Relaxed structures: CaY2ZrAs4

One point defect at a time was put into CaY2ZrAs4: Ca vacancy; Ca-on-Zr antisite. The perfect cell has 32 atoms. Its lattice was held, and the atoms relaxed.

CaY2ZrAs4 (P2/m), relaxed in r2SCAN:
{"group": "P2/m", "cell": {"a": 6.999, "b": 4.055, "c": 7.074, "beta": 109.05}, "sites": [["As", "2m", 0.2396, 0, 0.7373], ["As", "2n", 0.2464, 0.5, 0.2612], ["Ca", "1a", 0, 0, 0], ["Y", "1e", 0.5, 0.5, 0], ["Y", "1g", 0.5, 0, 0.5], ["Zr", "1f", 0, 0.5, 0.5]]}

CaY2ZrAs4 (P2/m), relaxed in PBEsol:
{"group": "P2/m", "cell": {"a": 6.907, "b": 4.0, "c": 6.992, "beta": 109.07}, "sites": [["As", "2m", 0.2396, 0, 0.738], ["As", "2n", 0.246, 0.5, 0.2602], ["Ca", "1a", 0, 0, 0], ["Y", "1e", 0.5, 0.5, 0], ["Y", "1g", 0.5, 0, 0.5], ["Zr", "1f", 0, 0.5, 0.5]]}

A neutral Ca vacancy in CaY2ZrAs4 (P2/m), 32-atom cell, relaxed in r2SCAN:
{"group": "C2/m", "cell": {"a": 13.998, "b": 16.221, "c": 8.167, "beta": 125.05}, "sites": [["As", "4i", 0.2454, 0, 0.2611], ["As", "4i", 0.2486, 0, 0.7384], ["As", "8j", 0.0061, 0.3748, 0.2609], ["As", "8j", 0.0099, 0.1227, 0.2613], ["As", "8j", 0.2489, 0.2499, 0.7378], ["Ca", "2b", 0, 0.5, 0], ["Ca", "4g", 0, 0.2492, 0], ["Y", "2c", 0, 0, 0.5], ["Y", "2d", 0, 0.5, 0.5], ["Y", "4h", 0, 0.2496, 0.5], ["Y", "8j", 0.2459, 0.1239, 0.9997], ["Zr", "8j", 0.2464, 0.1243, 0.4955]]}

A neutral Ca vacancy in CaY2ZrAs4 (P2/m), 32-atom cell, relaxed in PBEsol:
{"group": "C2/m", "cell": {"a": 13.814, "b": 15.998, "c": 8.064, "beta": 124.98}, "sites": [["As", "4i", 0.2434, 0, 0.2589], ["As", "4i", 0.2492, 0, 0.7394], ["As", "8j", 0.0058, 0.3743, 0.2608], ["As", "8j", 0.0098, 0.1209, 0.2572], ["As", "8j", 0.249, 0.2497, 0.7383], ["Ca", "2b", 0, 0.5, 0], ["Ca", "4g", 0, 0.2491, 0], ["Y", "2c", 0, 0, 0.5], ["Y", "2d", 0, 0.5, 0.5], ["Y", "4h", 0, 0.248, 0.5], ["Y", "8j", 0.2464, 0.124, 0.9999], ["Zr", "8j", 0.2478, 0.1245, 0.4975]]}

A neutral Ca-on-Zr antisite in CaY2ZrAs4 (P2/m), 32-atom cell, relaxed in r2SCAN:
{"group": "C2/m", "cell": {"a": 13.998, "b": 16.221, "c": 8.167, "beta": 125.05}, "sites": [["As", "4i", 0.2428, 0, 0.739], ["As", "4i", 0.2449, 0, 0.2508], ["As", "8j", 0.0009, 0.1242, 0.266], ["As", "8j", 0.002, 0.3685, 0.2533], ["As", "8j", 0.2415, 0.2506, 0.7377], ["Ca", "2d", 0, 0.5, 0.5], ["Ca", "8j", 0.2491, 0.3753, 0.9984], ["Y", "2a", 0, 0, 0], ["Y", "2b", 0, 0.5, 0], ["Y", "4g", 0, 0.247, 0], ["Y", "8j", 0.2496, 0.3752, 0.5001], ["Zr", "2c", 0, 0, 0.5], ["Zr", "4h", 0, 0.2511, 0.5]]}

A neutral Ca-on-Zr antisite in CaY2ZrAs4 (P2/m), 32-atom cell, relaxed in PBEsol:
{"group": "C2/m", "cell": {"a": 13.814, "b": 15.998, "c": 8.064, "beta": 124.98}, "sites": [["As", "4i", 0.2428, 0, 0.7396], ["As", "4i", 0.2455, 0, 0.2508], ["As", "8j", 0.0006, 0.1242, 0.2648], ["As", "8j", 0.0017, 0.3689, 0.2535], ["As", "8j", 0.2421, 0.2505, 0.7389], ["Ca", "2d", 0, 0.5, 0.5], ["Ca", "8j", 0.2492, 0.3753, 0.9987], ["Y", "2a", 0, 0, 0], ["Y", "2b", 0, 0.5, 0], ["Y", "4g", 0, 0.2467, 0], ["Y", "8j", 0.2497, 0.3751, 0.5], ["Zr", "2c", 0, 0, 0.5], ["Zr", "4h", 0, 0.2504, 0.5]]}
